Relaxed structures: PtCuGa4

In PtCuGa4, every Pt atom was replaced by Pd or Au. Each began in the structure of PtCuGa4, and the atoms and the lattice relaxed within its symmetry.

PtCuGa4 (P4/mmm), relaxed in SOGGA (VASP):
{"group": "P4/mmm", "cell": {"a": 4.124, "c": 5.773}, "sites": [["Cu", "1d", 0.5, 0.5, 0.5], ["Ga", "4i", 0, 0.5, 0.2597], ["Pt", "1a", 0, 0, 0]]}

PtCuGa4 (P4/mmm), relaxed in LAK (VASP):
{"group": "P4/mmm", "cell": {"a": 4.199, "c": 5.911}, "sites": [["Cu", "1d", 0.5, 0.5, 0.5], ["Ga", "4i", 0, 0.5, 0.2583], ["Pt", "1a", 0, 0, 0]]}

PdCuGa4 (P4/mmm), relaxed in PBEsol (our DFT code):
{"group": "P4/mmm", "cell": {"a": 4.124, "c": 5.796}, "sites": [["Cu", "1d", 0.5, 0.5, 0.5], ["Ga", "4i", 0, 0.5, 0.259], ["Pd", "1a", 0, 0, 0]]}

AuCuGa4 (P4/mmm), relaxed in PBEsol (our DFT code):
{"group": "P4/mmm", "cell": {"a": 4.117, "c": 6.082}, "sites": [["Au", "1a", 0, 0, 0], ["Cu", "1d", 0.5, 0.5, 0.5], ["Ga", "4i", 0, 0.5, 0.2712]]}

AuCuGa4 (P4/mmm), relaxed in SOGGA (VASP):
{"group": "P4/mmm", "cell": {"a": 4.1, "c": 6.05}, "sites": [["Au", "1a", 0, 0, 0], ["Cu", "1d", 0.5, 0.5, 0.5], ["Ga", "4i", 0, 0.5, 0.2707]]}

AuCuGa4 (P4/mmm), relaxed in LAK (VASP):
{"group": "P4/mmm", "cell": {"a": 4.18, "c": 6.267}, "sites": [["Au", "1a", 0, 0, 0], ["Cu", "1d", 0.5, 0.5, 0.5], ["Ga", "4i", 0, 0.5, 0.273]]}
